Relaxed structures: Te

Films of Te with (001) faces were cut to different thicknesses. Each has the bulk's composition, and bare surfaces. The in-plane lattice was held at the bulk's, and all atoms relaxed.

The (001) surface of Te (Pm-3m), 6.4 Å film, relaxed in PBE (VASP):
2
Lattice="3.2009 0.0002 0 -0.0002 3.2009 0 0 0 16.2021" pbc="T T F"
Te 1.601 1.6 6.52
Te 1.601 1.6 9.682

The (001) surface of Te (Pm-3m), 9.6 Å film, relaxed in PBE (VASP):
3
Lattice="3.2009 0.0002 0 -0.0002 3.2009 0 0 0 19.4041" pbc="T T F"
Te 1.569 1.632 6.652
Te 1.601 1.6 9.702
Te 1.633 1.568 12.752

The (001) surface of Te (Pm-3m), 12.8 Å film, relaxed in PBE (VASP):
4
Lattice="3.2009 0.0002 0 -0.0002 3.2009 0 0 0 22.6062" pbc="T T F"
Te 1.595 1.606 6.597
Te 1.599 1.602 9.78
Te 1.603 1.597 12.826
Te 1.608 1.593 16.01

The (001) surface of Te (Pm-3m), 16.0 Å film, relaxed in PBE (VASP):
5
Lattice="3.2009 0.0002 0 -0.0002 3.2009 0 0 0 25.8083" pbc="T T F"
Te 1.596 1.605 6.611
Te 1.598 1.603 9.735
Te 1.601 1.599 12.904
Te 1.605 1.596 16.074
Te 1.607 1.594 19.197
